Relaxed structures: GeSnC2

Films of GeSnC2 with (11-20) faces were cut to different thicknesses. Each has the bulk's composition, and bare surfaces. The in-plane lattice was held at the bulk's, and all atoms relaxed.

The (11-20) surface of GeSnC2 (R3m), 3.4 Å film, relaxed in PBE (VASP):
8
Lattice="6.1714 0 0 -1.8998 5.6182 0 0 0 14.712" pbc="T T F"
Sn -0.421 2.668 6.147
Ge 2.668 2.128 6.324
C -0.403 4.976 6.399
C 2.546 0.06 6.772
C 1.596 2.869 7.94
C 0.547 2.167 8.313
Ge 1.718 4.938 8.388
Sn -1.371 5.477 8.565

The (11-20) surface of GeSnC2 (R3m), 5.1 Å film, relaxed in PBE (VASP):
12
Lattice="6.1714 0 0 -1.8998 5.6182 0 0 0 16.4241" pbc="T T F"
Sn -0.498 2.754 6.034
C -0.463 4.984 6.579
C 2.54 0.073 6.723
Ge 3.108 1.986 6.893
Sn 0.042 0.087 8.212
C 0.293 2.293 8.212
C 1.628 2.746 8.212
Ge 1.83 4.776 8.212
Ge 3.108 1.986 9.531
C 2.54 0.073 9.701
C -0.463 4.984 9.845
Sn -0.498 2.754 10.39

The (11-20) surface of GeSnC2 (R3m), 6.8 Å film, relaxed in PBE (VASP):
16
Lattice="6.1714 0 0 -1.8998 5.6182 0 0 0 18.1361" pbc="T T F"
Sn -0.5 2.671 6.144
Ge 2.71 2.164 6.426
C -0.294 4.895 6.589
C 2.614 0.099 6.77
Sn 0.158 0.013 8.187
C 0.421 2.225 8.216
C 1.789 2.749 8.266
Ge 1.882 4.848 8.27
Ge 2.832 2.038 9.866
Sn -0.792 2.822 9.95
C -0.529 5.034 9.92
C 0.839 5.558 9.87
C 1.664 2.908 11.366
C 0.656 2.086 11.548
Ge 1.76 4.973 11.71
Sn -1.45 5.48 11.992
